Relaxed structures: Ge6TeSe5

One point defect at a time was put into Ge6TeSe5: Ge vacancy (site 3 of 4); Ge vacancy (site 4 of 4). The perfect cell has 36 atoms. Its lattice was held, and the atoms relaxed.

A neutral Ge vacancy (site 3 of 4) in Ge6TeSe5 (Cm), 36-atom cell, relaxed in PBEsol (GPAW):
35
Lattice="1.9789 -7.9981 -3.3232 -7.916 -2.2853 3.3232 -7.9158 4.5702 -6.6463" pbc="T T T"
Ge -5.905 -3.416 -9.906
Ge -9.872 -5.708 -6.558
Ge -11.923 -2.37 -6.639
Ge -8.043 -2.171 -6.631
Ge -9.846 1.158 -6.608
Se -13.852 -3.455 -5.237
Se -9.906 -3.365 -5.197
Te -5.968 -3.434 -5.189
Se -9.888 3.432 -5.18
Se -11.835 -6.704 -5.092
Se -8.032 -0.053 -5.125
Te -11.932 0.001 -5.118
Ge -4.062 2.189 -3.506
Ge -11.798 -4.606 -3.394
Ge -5.773 -1.076 -3.398
Ge -7.891 2.156 -3.373
Ge -5.853 -7.961 -3.347
Ge -3.904 -4.536 -3.28
Ge -9.812 -1.132 -3.332
Ge -7.922 -4.587 -3.224
Se -9.926 -5.757 -1.891
Se -5.93 -5.708 -1.873
Se -1.956 -5.725 -1.882
Se -7.889 -2.302 -1.881
Se -3.953 -2.273 -1.912
Se -9.876 1.141 -1.889
Se -5.916 1.189 -1.911
Se -11.862 -2.271 -1.777
Ge -9.969 -3.488 -0.197
Ge -6.097 -3.416 -0.004
Ge -7.873 -6.81 0.058
Ge -3.929 -0.046 0.057
Se -7.925 -4.558 1.377
Te -9.898 -1.138 1.44
Se -5.975 -1.168 1.453

A neutral Ge vacancy (site 4 of 4) in Ge6TeSe5 (Cm), 36-atom cell, relaxed in PBEsol (GPAW):
35
Lattice="1.9789 -7.9981 -3.3232 -7.916 -2.2853 3.3232 -7.9158 4.5702 -6.6463" pbc="T T T"
Ge -5.943 -3.424 -9.886
Ge -2.101 -5.643 -6.663
Ge -9.852 -5.666 -6.557
Ge -11.863 -2.42 -6.62
Ge -5.956 1.082 -6.557
Ge -9.773 1.2 -6.62
Se -13.831 -3.428 -5.212
Te -6.063 -3.355 -5.217
Te -11.887 0.007 -5.16
Se -9.884 3.408 -5.212
Se -9.972 -3.452 -5.092
Se -7.934 0.078 -5.092
Ge -11.765 -4.496 -3.383
Ge -3.998 -4.548 -3.442
Ge -7.926 2.153 -3.383
Ge -5.83 -7.9 -3.339
Ge -7.838 -4.568 -3.335
Ge -2.01 -1.285 -3.339
Ge -9.84 -1.174 -3.321
Ge -5.9 -1.211 -3.335
Ge -1.946 -7.96 -3.239
Ge -0.016 -4.618 -3.239
Se -9.923 -5.74 -1.899
Se -5.92 -5.696 -1.895
Se -1.958 -5.725 -1.925
Se -11.858 -2.278 -1.893
Se -7.891 -2.3 -1.889
Se -3.964 -2.309 -1.895
Se -13.847 1.139 -1.877
Se -9.893 1.125 -1.893
Se -5.928 1.18 -1.899
Ge -6.028 -3.375 -0.045
Se -7.917 -4.547 1.433
Se -5.958 -1.153 1.433
Te -9.893 -1.144 1.44
